Crystal record: Ca6SeTe5 (C2/m)

The starting structure is a calculated one from the Alexandria database (agm006122207).

VASP relaxed the cell in r2SCAN, with PBE PAW potentials (Ca_sv, Se, Te), a 450 eV cutoff, Gaussian smearing of 0.02 eV. A copy was also relaxed with the hybrid HSE06 (VASP) and PBEsol (VASP).

Computing times, on virtual CPUs of a shared AMD EPYC server
Method | k-points | One run
r2SCAN (VASP) | 4×4×4 | not given
r2SCAN (GPAW) | 4×4×4 | 13 min on 6 CPUs
PBEsol (VASP) | 4×4×4 | not given
GLLB-SC (GPAW) | 4×4×4 | 8.8 min on 2 CPUs
M06-SX (VASP) | 2×2×2 | not given
HSE06 (VASP) | 2×2×2 | not given
One run is the wall time to compute the 12-atom cell from scratch, at fixed geometry with those k-points, plus any analysis of its bands, orbitals and charges, which differs between methods. Semilocal runs correct the energies, forces and stresses of HSE06 (VASP) for a coarse k-mesh, and a single run's time leaves them out.

Spin-orbit coupling is left out of the properties listed below, though the crystal holds Te. The HSE06 k-mesh is coarse, which can put its gap about 0.05 eV off.

The crystal is monoclinic (C2/m). Its primitive cell in extended XYZ format, in Å:
12
Lattice="3.8704 -6.7013 0 3.8704 6.7013 0 -2.5818 0 7.292" pbc="T T T"
Ca 0.09 0 5.431
Ca 5.069 0 1.861
Ca 3.824 -2.156 5.425
Ca 1.335 2.156 1.868
Ca 1.335 -2.156 1.868
Ca 3.824 2.156 5.425
Se 2.579 0 3.646
Te 0 0 0
Te 3.87 -2.264 0
Te 3.87 2.264 0
Te 2.579 -4.47 3.646
Te 2.579 4.47 3.646

Ca has 1 Se at 3.06 and 5 Te at 3.15 to 3.26 Å.

At 0 K, SOGGA11 in the program VASP finds no imaginary vibration at the zone centre.

Property | Method and value
Band gap (eV) | r2SCAN gives 2.00, HSE06 gives 2.39, PBEsol gives 1.38
Formation energy (eV/atom) | r2SCAN gives −1.976, HSE06 gives −1.889, PBEsol gives −1.707
Volume per atom (Å³) | r2SCAN gives 31.52, HSE06 gives 31.45, PBEsol gives 30.24
Bulk modulus (GPa) | r2SCAN gives 41, PBEsol gives 42
Harmonic-mean hole mass (m_e) | r2SCAN gives 0.37
Shear modulus (GPa) | r2SCAN gives 28, PBEsol gives 27

In r2SCAN the gap is indirect; the valence edge is mainly Te p; the conduction edge is mainly Ca d. GLLB-SC in the program GPAW disagrees on the band gap, giving 3.24 eV.